Relaxed structures: MgO

Hydrostatic pressure was applied to MgO. The atoms and the lattice relaxed at each pressure.

MgO (Fm-3m), at 3 GPa, relaxed in PBE+D3(BJ) (VASP):
{"group": "Fm-3m", "cell": {"a": 4.177}, "sites": [["Mg", "4a", 0, 0, 0], ["O", "4b", 0, 0, 0.5]]}

MgO (Fm-3m), at 6 GPa, relaxed in PBEsol (Quantum ESPRESSO):
{"group": "Fm-3m", "cell": {"a": 4.162}, "sites": [["Mg", "4a", 0, 0, 0], ["O", "4b", 0, 0, 0.5]]}

MgO (Fm-3m), at 6 GPa, relaxed in PBE+D3(BJ) (VASP):
{"group": "Fm-3m", "cell": {"a": 4.154}, "sites": [["Mg", "4a", 0, 0, 0], ["O", "4b", 0, 0, 0.5]]}

MgO (Fm-3m), at 12 GPa, relaxed in PBEsol (Quantum ESPRESSO):
{"group": "Fm-3m", "cell": {"a": 4.119}, "sites": [["Mg", "4a", 0, 0, 0], ["O", "4b", 0, 0, 0.5]]}

MgO (Fm-3m), at 12 GPa, relaxed in PBE+D3(BJ) (VASP):
{"group": "Fm-3m", "cell": {"a": 4.112}, "sites": [["Mg", "4a", 0, 0, 0], ["O", "4b", 0, 0, 0.5]]}
